Computed properties of LiAlI4 (I-4)

This crystal was modelled from NaAlI4 (I-4) by replacing Na by Li.

How was it computed?
VASP relaxed the cell in r2SCAN, with PBE PAW potentials (Li_sv, Al, I), a 520 eV cutoff, Gaussian smearing of 0.02 eV. A copy was also relaxed with the hybrid HSE06 (VASP).

Computing times, on virtual CPUs of a shared Intel Xeon server
Method | k-points | One run
r2SCAN (VASP) | 5×5×5 | not given
r2SCAN (GPAW) | 5×5×5 | 2.7 min on 2 CPUs
mBJ (VASP) | 5×5×5 | not given
HSE06 (VASP) | 4×4×4 | not given
DD-r2SCANH (VASP) | 3×3×3 | not given
One run is the wall time to compute the 6-atom cell from scratch, at fixed geometry with those k-points, plus any analysis of its bands, orbitals and charges, which differs between methods. One run of DD-r2SCANH (VASP) leaves out the run for its permittivity. Semilocal runs correct the energies, forces and stresses of HSE06 (VASP) for a coarse k-mesh, and a single run's time leaves them out.

Spin-orbit coupling is left out of the properties listed below, though the crystal holds I. The formation energy's elemental references include the I2 molecule. For the thermal conductivity, force constants were fitted to randomly displaced supercells, with k-meshes of their own, for the phonons' Boltzmann equation with three-phonon, four-phonon and isotope scattering. The crystal is perfect, ordered and at its 0 K volume, and conduction and scattering by electrons are left out. With r2SCAN or PBEsol, half of about 90 measured crystals came within a fifth and nine in ten within a factor of 2, not counting the softest and most anharmonic, for which no value is given. Heat that tunnels between modes is added, by Wigner's formula. Where no program gave Born charges under r2SCAN, PBEsol's were used, which in eleven tests changed a value by up to 4%. Where vibrations are sensitive to thermal motion, as here, PBEsol has typically come out a sixth too low.

Where are the atoms?
The crystal is tetragonal (I-4). Its primitive cell in extended XYZ format, in Å:
6
Lattice="-3.2634 3.2634 5.7908 3.2634 -3.2634 5.7908 3.2634 3.2634 -5.7908" pbc="T T T"
Li 0 0 0
Al 3.263 0 2.895
I 1.73 -1.454 4.331
I 1.809 1.534 1.46
I 1.534 4.718 -1.46
I 1.454 1.73 7.25

What does the calculation predict?
Band gap (eV): r2SCAN gives 4.18, HSE06 gives 4.83
Formation energy (eV/atom): r2SCAN gives −1.174, HSE06 gives −1.088
Volume per atom (Å³): r2SCAN gives 41.11, HSE06 gives 43.54
Mean lattice thermal conductivity at 300 K (W/(m K)): r2SCAN gives 0.284

In r2SCAN the gap is indirect; the valence edge is mainly I p; the conduction edge is mainly Al s and I p. Local-orbital vdW-DF-cx in the program SIESTA disagrees on the volume per atom, giving 37.87 Å³.

What is known of its stability?
At 0 K, PBEsol in the program GPAW finds no imaginary vibration at the zone centre.